Relaxed structures: CoAl

Hydrostatic pressure was applied to CoAl. The atoms and the lattice relaxed at each pressure.

CoAl (Pm-3m), relaxed in rSCAN (VASP):
{"group": "Pm-3m", "cell": {"a": 2.818}, "sites": [["Al", "1a", 0, 0, 0], ["Co", "1b", 0.5, 0.5, 0.5]]}

CoAl (Pm-3m), at 1.5 GPa, relaxed in PBE (VASP):
{"group": "Pm-3m", "cell": {"a": 2.843}, "sites": [["Al", "1a", 0, 0, 0], ["Co", "1b", 0.5, 0.5, 0.5]]}

CoAl (Pm-3m), at 3 GPa, relaxed in PBE (VASP):
{"group": "Pm-3m", "cell": {"a": 2.836}, "sites": [["Al", "1a", 0, 0, 0], ["Co", "1b", 0.5, 0.5, 0.5]]}

CoAl (Pm-3m), at 6 GPa, relaxed in PBE (VASP):
{"group": "Pm-3m", "cell": {"a": 2.821}, "sites": [["Al", "1a", 0, 0, 0], ["Co", "1b", 0.5, 0.5, 0.5]]}

CoAl (Pm-3m), at 6 GPa, relaxed in LDA (Quantum ESPRESSO):
{"group": "Pm-3m", "cell": {"a": 2.769}, "sites": [["Al", "1a", 0, 0, 0], ["Co", "1b", 0.5, 0.5, 0.5]]}

CoAl (Pm-3m), at 6 GPa, relaxed in rSCAN (VASP):
{"group": "Pm-3m", "cell": {"a": 2.792}, "sites": [["Al", "1a", 0, 0, 0], ["Co", "1b", 0.5, 0.5, 0.5]]}

CoAl (Pm-3m), at 6 GPa, relaxed in AM05 (SIESTA):
{"group": "Pm-3m", "cell": {"a": 2.799}, "sites": [["Al", "1a", 0, 0, 0], ["Co", "1b", 0.5, 0.5, 0.5]]}
